Relaxed structures: ScVSi2S2

In ScVSi2S2, one V atom in 4 was replaced by Ti or Cr. All runs used one cell of 24 atoms, in which the atoms and the lattice relaxed.

Ti substituting for V in ScVSi2S2 (P4mm), 1 in 4, relaxed in PBE (GPAW):
{"group": "I4mm", "cell": {"a": 6.921, "c": 15.648}, "sites": [["S", "2a", 0, 0, 0.0578], ["S", "2a", 0, 0, 0.5555], ["S", "4b", 0, 0.5, 0.0538], ["S", "8c", 0.2472, 0.2472, 0.4346], ["Sc", "8c", 0.2498, 0.2498, 0.6105], ["Si", "8d", 0, 0.2502, 0.2575], ["Si", "8d", 0, 0.2508, 0.7565], ["Ti", "2a", 0, 0, 0.8879], ["V", "2a", 0, 0, 0.3858], ["V", "4b", 0, 0.5, 0.3845]]}

Cr substituting for V in ScVSi2S2 (P4mm), 1 in 4, spin-polarized, relaxed in PBE (GPAW):
{"group": "I4mm", "cell": {"a": 6.927, "c": 15.53}, "sites": [["Cr", "2a", 0, 0, 0.8854], ["S", "2a", 0, 0, 0.0548], ["S", "2a", 0, 0, 0.5545], ["S", "4b", 0, 0.5, 0.0541], ["S", "8c", 0.2499, 0.2499, 0.4335], ["Sc", "8c", 0.2498, 0.2498, 0.6102], ["Si", "8d", 0, 0.2499, 0.2577], ["Si", "8d", 0, 0.2507, 0.758], ["V", "2a", 0, 0, 0.3866], ["V", "4b", 0, 0.5, 0.3864]]}
